Computed properties of Cu2SiS3 (Cm)

Cu2SiS3 was built from Cu2SiS3 (Cc) by rearranging the Si and Cu atoms into a pattern of space group Cm.

How was it computed?
We optimised the atoms and lattice with plane-wave r2SCAN in VASP, keeping the symmetry. We then ran the hybrid HSE06 (VASP) on the result.

Computing times, on virtual CPUs of a shared Intel Xeon server
Method | k-points | One run
r2SCAN (VASP) | 5×5×4 | not given
r2SCAN (GPAW) | 5×5×4 | 5.9 min on 8 CPUs
mBJ (VASP) | 5×5×4 | not given
r2SCAN0 (VASP) | 3×3×2 | not given
HSE06 (VASP) | 3×3×2 | not given
One run is the wall time to compute the 12-atom cell from scratch, at fixed geometry with those k-points, plus any analysis of its bands, orbitals and charges, which differs between methods.

A machine-learned potential finds that this structure, once disturbed, distorts and gains at least 5 meV per atom. The formation energy's elemental references include the S8 molecule.

Where are the atoms?
The crystal is monoclinic (Cm). Its primitive cell in extended XYZ format, in Å:
12
Lattice="3.1816 -5.5266 -0.0414 3.1933 5.5199 -0.0252 -2.0699 -0.0066 6.0031" pbc="T T T"
Si 1.213 -0.963 5.943
Si 1.209 -4.624 5.937
Cu 2.218 0.906 3.147
Cu 2.222 4.559 3.153
Cu 2.324 -2.791 3.195
Cu 3.304 2.736 0.081
S 5.356 -0.808 0.826
S 4.377 0.909 3.855
S 1.241 2.733 3.874
S 2.378 -2.787 0.865
S 2.171 0.754 0.861
S 1.188 -0.97 3.886

What is known of its stability?
At 0 K, the machine-learned potential PET-MAD-S 1.6 finds almost no stiffness against one strain. In r2SCAN another ordering, of space group Cc, lies 130 meV/atom lower.

What does the calculation predict?
Band gap (eV): r2SCAN gives 0.06, HSE06 gives 0.55
Formation energy (eV/atom): r2SCAN gives −0.434
Volume per atom (Å³): r2SCAN gives 17.55

The r2SCAN gap is so narrow that the bands may be crossed or inverted. r2SCAN0 typically makes a semiconductor's gap 0.7 eV too wide. The hybrid r2SCAN0 in the program VASP disagrees on the band gap, giving 1.35 eV.

What has been measured?
A sample of this composition has been made, with a cell that fits Cc (quoted by Chen et al., 2017).